ScPdLiAl (I-4m2)

ScPdLiAl was modelled from ScCuZnAl (F-43m) by replacing Cu by Ni, then replacing Zn by Li, then replacing Ni by Pd.

Method
r2SCAN: meta-GGA DFT (our DFT code), gave the structure
HSE06: hybrid DFT (our DFT code), relaxed for itself
PBEsol: plane-wave DFT (our DFT code), relaxed for itself
MACE-MPA-0: machine-learned potential, relaxed for itself

Computing times, on virtual CPUs of a shared Intel Xeon server
Method | k-points | One run
r2SCAN (our DFT code) | 11×11×11 | 78 s on 1 CPU
PBEsol (our DFT code) | 11×11×11 | 16 s on 1 CPU
MS2 (GPAW) | 11×11×11 | not given
HSE06 (our DFT code) | 10×10×10 | 47 s on 6 CPUs
MACE-MPA-0 | n/a | under 1 s on 1 CPU
One run is the wall time to compute the 4-atom cell from scratch, at fixed geometry with those k-points, plus any analysis of its bands, orbitals and charges, which differs between methods.

To within 0.02 Å, the relaxed crystal has the higher symmetry F-43m. In a test of crystals so near a higher symmetry, about one in twenty had stopped over 1 meV per atom short of its minimum. The Fermi velocity is from interpolated bands, which at times puts it 10 to 20% too low. HSE06 tends to make a metal's bands too wide and its moments too large, so a GGA is often nearer to measurement. The density of states is a broadened average over interpolated bands, and can be 20% or more from the value at the Fermi level itself.

Structure
The crystal is tetragonal (I-4m2). Its primitive cell in extended XYZ format, in Å:
4
Lattice="0 3.1732 3.1732 3.1739 0 3.1731 3.1739 3.1731 0" pbc="T T T"
Al 3.174 3.173 3.173
Sc 0 3.173 3.173
Pd 4.761 4.76 4.76
Li 1.587 1.587 1.587

Properties
Property | r2SCAN | HSE06 | PBEsol | MACE-MPA-0
Formation energy (eV/atom) | −0.688 | −0.753 | −0.663 | −0.655
Volume per atom (Å³) | 15.98 | 16.02 | 15.67 | 16.14
Bulk modulus (GPa) | 97 | 96 | 98 | 82
Density of states at E_F (states/eV per atom) | 0.72 | 0.58 | 0.81 | n/a
Shear modulus (GPa) | 49 | 47 | 49 | 44
Debye temperature from elasticity (K) | 419 | 413 | 418 | 397
Highest phonon at Γ (cm⁻¹) | n/a | 402 | 401 | 366
Mean Fermi velocity (10⁵ m/s) | 3.4 | 4.3 | 3.0 | n/a

It has no band gap in r2SCAN, and the states at the Fermi level are mainly Sc d and Al p. It has none in HSE06 either.

Stability
At 0 K, PBEsol finds no imaginary vibration at the zone centre.